Relaxed structures: NiFe

In NiFe, every Fe atom was replaced by Mn, Cu or Ru. Each began in the structure of NiFe, and the atoms and the lattice relaxed within its symmetry.

NiRu (P4/mmm), held on the lattice of NiFe, spin-polarized, relaxed in r2SCAN (VASP):
{"group": "P4/mmm", "cell": {"a": 2.511, "c": 3.54}, "sites": [["Ni", "1d", 0.5, 0.5, 0.5], ["Ru", "1a", 0, 0, 0]]}
